Relaxed structures: PbBrI

Films of PbBrI were cut with (001), (010), (100) or (110) faces. Each has the bulk's composition, and bare surfaces. The in-plane lattice was held at the bulk's, and all atoms relaxed.

PbBrI (Pnma), relaxed in r2SCAN:
{"group": "Pnma", "cell": {"a": 8.89, "b": 4.477, "c": 10.844}, "sites": [["Br", "4c", 0.159, 0.75, 0.0491], ["I", "4c", 0.0067, 0.25, 0.3245], ["Pb", "4c", 0.1433, 0.25, 0.845]]}

PbBrI (Pnma), relaxed in PBEsol:
{"group": "Pnma", "cell": {"a": 8.556, "b": 4.377, "c": 10.504}, "sites": [["Br", "4c", 0.16, 0.75, 0.0528], ["I", "4c", 0.0062, 0.25, 0.3281], ["Pb", "4c", 0.1649, 0.25, 0.8455]]}

The (001) surface of PbBrI (Pnma), 10.6 Å film, relaxed in r2SCAN:
12
Lattice="8.8952 0 0 0 4.478 0 0 0 22.4056" pbc="T T F"
Br 3.115 1.119 6.586
I 8.637 3.358 7.566
Pb 5.56 1.119 7.818
Pb 1.171 1.119 9.323
I 4.457 3.358 9.589
Br 7.501 1.119 10.76
Br 1.394 3.358 11.646
I 4.438 1.119 12.816
Pb 7.724 3.358 13.083
Pb 3.335 3.358 14.587
I 0.258 1.119 14.839
Br 5.78 3.358 15.82

The (001) surface of PbBrI (Pnma), 10.6 Å film, relaxed in PBEsol:
12
Lattice="8.5555 0 0 0 4.3781 0 0 0 22.4056" pbc="T T F"
Br 3.06 1.095 6.716
I 8.355 3.284 7.593
Pb 5.572 1.095 7.992
Pb 1.362 1.095 9.314
I 4.259 3.284 9.677
Br 7.228 1.095 10.716
Br 1.327 3.284 11.69
I 4.297 1.095 12.728
Pb 7.194 3.284 13.092
Pb 2.983 3.284 14.413
I 0.201 1.095 14.812
Br 5.496 3.284 15.689

The (010) surface of PbBrI (Pnma), 11.2 Å film, relaxed in r2SCAN:
30
Lattice="10.834 0 0 0 8.8952 0 0 0 21.9747" pbc="T T F"
Br 7.073 3.538 5.278
Br 9.178 7.986 5.278
I 3.722 0.058 6.551
Pb 9.052 1.639 6.595
I 1.695 4.506 6.551
Pb 7.199 6.087 6.595
Br 0.591 1.122 8.527
Pb 3.191 2.762 8.525
Br 4.826 5.57 8.527
Pb 2.226 7.209 8.525
I 7.387 0.179 8.704
I 8.864 4.627 8.704
Pb 9.531 1.062 10.987
Br 5.796 2.935 10.987
I 1.739 4.189 10.987
Pb 6.72 5.51 10.987
Br 10.455 7.383 10.987
I 3.678 8.637 10.987
I 7.387 0.179 13.271
I 8.864 4.627 13.271
Br 0.591 1.122 13.447
Pb 3.191 2.762 13.45
Br 4.826 5.57 13.447
Pb 2.226 7.209 13.45
I 3.722 0.058 15.424
Pb 9.052 1.639 15.38
I 1.695 4.506 15.424
Pb 7.199 6.087 15.38
Br 7.073 3.538 16.697
Br 9.178 7.986 16.697

The (010) surface of PbBrI (Pnma), 11.2 Å film, relaxed in PBEsol:
30
Lattice="10.4949 0 0 0 8.5555 0 0 0 21.9747" pbc="T T F"
Br 6.926 3.559 5.221
Br 8.817 7.837 5.221
Pb 8.849 1.852 6.605
I 1.638 4.14 6.625
Pb 6.894 6.13 6.605
I 3.609 8.418 6.625
I 7.129 0.257 8.648
Br 0.578 0.979 8.607
Pb 3.201 2.418 8.637
I 8.613 4.535 8.648
Br 4.67 5.257 8.607
Pb 2.047 6.696 8.637
Pb 9.174 1.13 10.987
Br 5.745 2.77 10.987
I 1.662 4.004 10.987
Pb 6.569 5.408 10.987
Br 9.997 7.048 10.987
I 3.586 8.281 10.987
I 7.129 0.257 13.326
Pb 3.201 2.418 13.338
I 8.613 4.535 13.326
Pb 2.047 6.696 13.338
Br 0.578 0.979 13.367
Br 4.67 5.257 13.367
I 1.638 4.14 15.35
I 3.609 8.418 15.35
Pb 8.849 1.852 15.37
Pb 6.894 6.13 15.37
Br 6.926 3.559 16.754
Br 8.817 7.837 16.754

The (100) surface of PbBrI (Pnma), 8.7 Å film, relaxed in r2SCAN:
12
Lattice="4.478 0 0 0 10.834 0 0 0 20.3352" pbc="T T F"
Br 1.119 5.871 6.441
Pb 3.358 3.795 6.886
I 3.358 8.925 7.763
I 1.119 1.793 7.913
Pb 1.119 7.268 9.075
Br 3.358 4.85 9.447
Br 1.119 10.267 10.889
Pb 3.358 1.851 11.26
I 3.358 7.21 12.422
I 1.119 3.508 12.572
Pb 1.119 9.212 13.45
Br 3.358 0.454 13.895

The (100) surface of PbBrI (Pnma), 8.7 Å film, relaxed in PBEsol:
12
Lattice="4.3781 0 0 0 10.4949 0 0 0 20.3352" pbc="T T F"
Br 1.095 5.704 6.525
Pb 3.284 3.683 6.899
I 3.284 8.66 7.836
I 1.095 1.684 8.03
Pb 1.095 7.076 9.268
Br 3.284 4.676 9.474
Br 1.095 9.924 10.861
Pb 3.284 1.829 11.067
I 3.284 6.932 12.305
I 1.095 3.413 12.499
Pb 1.095 8.931 13.437
Br 3.284 0.457 13.81

The (110) surface of PbBrI (Pnma), 10.0 Å film, relaxed in r2SCAN:
30
Lattice="9.9584 0 0 0 10.834 0 0 0 22.3369" pbc="T T F"
Br 1.162 10.345 6.423
Pb 6.723 3.978 6.866
I 5.898 9.062 7.019
I 0.328 3.466 7.355
Br 4.226 4.904 7.482
Pb 2.34 1.399 8.248
Pb 9.139 9.103 8.265
Br 7.745 5.963 8.579
I 6.516 1.869 9.021
I 1.551 7.275 9.172
Pb 5.106 7.558 9.472
Br 0.236 0.459 9.969
Pb 8.701 3.622 10.509
Br 3.838 10.174 10.478
I 2.616 3.403 11.181
I 7.549 8.82 11.156
Pb 1.465 9.039 11.827
Br 6.327 4.757 11.859
Br 9.93 5.876 12.368
Pb 5.059 2.141 12.865
I 8.615 1.858 13.165
I 3.649 7.286 13.316
Br 2.42 0.546 13.758
Pb 1.027 3.686 14.072
Pb 7.825 6.816 14.089
Br 5.939 10.321 14.855
I 9.837 8.883 14.982
I 4.268 3.645 15.318
Pb 3.442 9.395 15.471
Br 9.003 4.928 15.914

The (110) surface of PbBrI (Pnma), 10.0 Å film, relaxed in PBEsol:
30
Lattice="9.6107 0 0 0 10.4949 0 0 0 22.3369" pbc="T T F"
Br 1.272 9.999 6.535
Pb 6.619 3.814 6.937
I 5.627 8.788 7.099
I 0.338 3.36 7.391
Br 4.086 4.759 7.598
Pb 8.79 8.866 8.26
Pb 2.483 1.345 8.409
Br 7.534 5.837 8.636
I 6.296 1.761 9.084
I 1.521 7.017 9.219
Pb 4.843 7.187 9.506
Br 0.241 0.508 9.992
Pb 8.596 3.496 10.457
Br 3.711 9.901 10.541
I 2.487 3.357 11.138
I 7.324 8.604 11.199
Br 6.1 4.653 11.796
Pb 1.214 8.744 11.88
Br 9.57 5.755 12.345
Pb 4.967 1.94 12.831
I 8.289 1.77 13.118
I 3.514 7.008 13.253
Br 2.276 0.589 13.701
Pb 7.327 6.592 13.928
Pb 1.02 3.619 14.076
Br 5.724 10.006 14.739
I 9.472 8.607 14.946
I 4.183 3.541 15.238
Pb 3.191 9.061 15.399
Br 8.538 4.752 15.802
